Crystal record: Sb2TaNbC4 (P3m1)

This crystal was derived from SbVC2 (P63mc; itself made from SiC by substitution) by replacing V by Nb, then making a 1 + 1 superlattice of Nb and Ta (0001) planes (on the ordered crystal's own axes).

Method
Structure relaxed by r2SCAN+D3(BJ) in the program VASP. Relaxed separately: PBE+D3(BJ) (VASP).

Computing times, on virtual CPUs of a shared server
Method | k-points | One run
r2SCAN+D3(BJ) (VASP) | 9×9×2 | not given
r2SCAN+D3(BJ) (GPAW) | 9×9×2 | 6.6 min on 4 CPUs
PBE+D3(BJ) (VASP) | 9×9×2 | not given
r2SCAN+rVV10 (VASP) | 9×9×2 | not given
One run is the wall time to compute the 8-atom cell from scratch, at fixed geometry with those k-points, plus any analysis of its bands, orbitals and charges, which differs between methods.

A machine-learned potential finds that this structure, once disturbed, distorts and gains at least 64 meV per atom. The formation energy's elemental references include diamond-cubic C.

Properties
Property | Method and value
Formation energy (eV/atom) | r2SCAN+D3(BJ) gives 0.598, PBE+D3(BJ) gives 0.703
Volume per atom (Å³) | r2SCAN+D3(BJ) gives 18.38, PBE+D3(BJ) gives 17.61

It has no band gap in r2SCAN+D3(BJ). The machine-learned potential MACE-MPA-0+D3(BJ) has no result, as it relaxes the crystal to another structure.

Stability
In r2SCAN+D3(BJ) it is unstable against its elements.

Structure
The crystal is trigonal (P3m1). Its primitive cell in POSCAR format:
Sb2TaNbC4
1.0
3.3788 0 0
-1.6894 2.9262 0
0 0 14.8704
C Ta Nb Sb
4 1 1 2
Direct
0.3333 0.6667 0.7801
0.6667 0.3333 0.2823
0 0 0.4606
0 0 0.9587
0.3333 0.6667 0.9232
0.6667 0.3333 0.4261
0 0 0.7094
0 0 0.2116

Ta has 4 C at 2.02 to 2.13 Å; Nb has 4 C at 2.02 to 2.14 Å; Sb has 3 C at 2.22 Å.